Relaxed structures: NaCO2

In NaCO2, every Na atom was replaced by Li or K. Each began in the structure of NaCO2, and the atoms and the lattice relaxed within its symmetry.

LiCO2 (P21/c), relaxed in r2SCAN (VASP):
{"group": "P2_1/c", "cell": {"a": 3.186, "b": 4.793, "c": 9.718, "beta": 95.15}, "sites": [["C", "4e", 0.1171, 0.5534, 0.5684], ["Li", "4e", 0.239, 0.5475, 0.8624], ["O", "4e", 0.1266, 0.1061, 0.1712], ["O", "4e", 0.2804, 0.7066, 0.0641]]}

KCO2 (C2/m), relaxed in r2SCAN (VASP) (doubtful):
{"group": "C2/m", "cell": {"a": 10.063, "b": 5.595, "c": 4.278, "beta": 90.04}, "sites": [["C", "4i", 0.0586, 0, 0.1225], ["K", "4i", 0.1398, 0.5, 0.7128], ["O", "8j", 0.1021, 0.2008, 0.2101]]}

KCO2 (C2/m), relaxed in PBEsol (VASP):
{"group": "C2/m", "cell": {"a": 10.109, "b": 5.589, "c": 4.266, "beta": 90.17}, "sites": [["C", "4i", 0.0588, 0, 0.1218], ["K", "4i", 0.1404, 0.5, 0.7141], ["O", "8j", 0.1026, 0.2016, 0.2091]]}
